Relaxed structures: Si5C4Ge

In Si5C4Ge at 5 GPa, every Si atom was replaced by Sn or Pb. Each began in the structure of Si5C4Ge, and the atoms and the lattice relaxed at 5 GPa within its symmetry.

Si5C4Ge (R3m), at 5 GPa, relaxed in PBEsol (VASP):
{"group": "R3m", "cell": {"a": 3.014, "c": 45.567}, "sites": [["C", "3a", 0, 0, 0.2175], ["C", "3a", 0, 0, 0.3826], ["C", "3a", 0, 0, 0.6058], ["C", "3a", 0, 0, 0.9942], ["Ge", "3a", 0, 0, 0.7841], ["Si", "3a", 0, 0, 0.1762], ["Si", "3a", 0, 0, 0.3415], ["Si", "3a", 0, 0, 0.5648], ["Si", "3a", 0, 0, 0.73], ["Si", "3a", 0, 0, 0.9532]]}

Pb5C4Ge (R3m), at 5 GPa, relaxed in PBEsol (VASP):
{"group": "R3m", "cell": {"a": 3.747, "c": 48.238}, "sites": [["C", "3a", 0, 0, 0.207], ["C", "3a", 0, 0, 0.3928], ["C", "3a", 0, 0, 0.6024], ["C", "3a", 0, 0, 0.9976], ["Ge", "3a", 0, 0, 0.7968], ["Pb", "3a", 0, 0, 0.1608], ["Pb", "3a", 0, 0, 0.3455], ["Pb", "3a", 0, 0, 0.5558], ["Pb", "3a", 0, 0, 0.7407], ["Pb", "3a", 0, 0, 0.9507]]}
